Relaxed structures: Ta3N5

Shear strain was applied to Ta3N5 between [001] and [010]. The strain is the decrease of the right angle between them, in hundredths of a radian. Only the atoms relaxed in the strained cells.

Ta3N5 (Cmcm), +2.25% shear strain between [001] and [010], relaxed in r2SCAN (VASP):
{"group": "C2/m", "cell": {"a": 10.277, "b": 3.88, "c": 10.31, "beta": 91.29}, "sites": [["N", "4i", 0.0458, 0, 0.3802], ["N", "4i", 0.0482, 0, 0.1178], ["N", "4i", 0.1916, 0.5, 0.9244], ["N", "4i", 0.1923, 0.5, 0.5725], ["N", "4i", 0.2372, 0, 0.7507], ["Ta", "4i", 0.1331, 0, 0.5602], ["Ta", "4i", 0.1337, 0, 0.9402], ["Ta", "4i", 0.1967, 0, 0.2509]]}

Ta3N5 (Cmcm), +2.25% shear strain between [001] and [010], relaxed in PBEsol (Quantum ESPRESSO):
{"group": "C2/m", "cell": {"a": 10.214, "b": 3.881, "c": 10.236, "beta": 91.29}, "sites": [["N", "4i", 0.0458, 0, 0.379], ["N", "4i", 0.0481, 0, 0.1189], ["N", "4i", 0.1909, 0.5, 0.9251], ["N", "4i", 0.1916, 0.5, 0.5715], ["N", "4i", 0.236, 0, 0.7508], ["Ta", "4i", 0.1336, 0, 0.5595], ["Ta", "4i", 0.1342, 0, 0.9408], ["Ta", "4i", 0.1987, 0, 0.2509]]}

Ta3N5 (Cmcm), +4.5% shear strain between [001] and [010], relaxed in r2SCAN (VASP):
{"group": "C2/m", "cell": {"a": 10.279, "b": 3.88, "c": 10.312, "beta": 92.58}, "sites": [["N", "4i", 0.0444, 0, 0.3793], ["N", "4i", 0.0491, 0, 0.1166], ["N", "4i", 0.1913, 0.5, 0.9228], ["N", "4i", 0.1927, 0.5, 0.5709], ["N", "4i", 0.2378, 0, 0.7514], ["Ta", "4i", 0.133, 0, 0.5605], ["Ta", "4i", 0.1341, 0, 0.9402], ["Ta", "4i", 0.1963, 0, 0.2517]]}

Ta3N5 (Cmcm), +4.5% shear strain between [001] and [010], relaxed in PBEsol (Quantum ESPRESSO):
{"group": "C2/m", "cell": {"a": 10.216, "b": 3.881, "c": 10.238, "beta": 92.58}, "sites": [["N", "4i", 0.0444, 0, 0.3781], ["N", "4i", 0.0491, 0, 0.1177], ["N", "4i", 0.1905, 0.5, 0.9233], ["N", "4i", 0.192, 0.5, 0.5698], ["N", "4i", 0.2366, 0, 0.7516], ["Ta", "4i", 0.1335, 0, 0.5597], ["Ta", "4i", 0.1347, 0, 0.9407], ["Ta", "4i", 0.1984, 0, 0.2517]]}

Ta3N5 (Cmcm), +6.75% shear strain between [001] and [010], relaxed in r2SCAN (VASP):
{"group": "C2/m", "cell": {"a": 10.283, "b": 3.88, "c": 10.315, "beta": 93.87}, "sites": [["N", "4i", 0.0428, 0, 0.3785], ["N", "4i", 0.0499, 0, 0.1153], ["N", "4i", 0.1911, 0.5, 0.9212], ["N", "4i", 0.193, 0.5, 0.5693], ["N", "4i", 0.2388, 0, 0.752], ["Ta", "4i", 0.133, 0, 0.5606], ["Ta", "4i", 0.1346, 0, 0.9398], ["Ta", "4i", 0.1958, 0, 0.2524]]}

Ta3N5 (Cmcm), +6.75% shear strain between [001] and [010], relaxed in PBEsol (Quantum ESPRESSO):
{"group": "C2/m", "cell": {"a": 10.219, "b": 3.881, "c": 10.241, "beta": 93.87}, "sites": [["N", "4i", 0.0428, 0, 0.3772], ["N", "4i", 0.0499, 0, 0.1162], ["N", "4i", 0.1903, 0.5, 0.9216], ["N", "4i", 0.1924, 0.5, 0.5681], ["N", "4i", 0.2377, 0, 0.7523], ["Ta", "4i", 0.1335, 0, 0.5598], ["Ta", "4i", 0.1352, 0, 0.9402], ["Ta", "4i", 0.1978, 0, 0.2524]]}
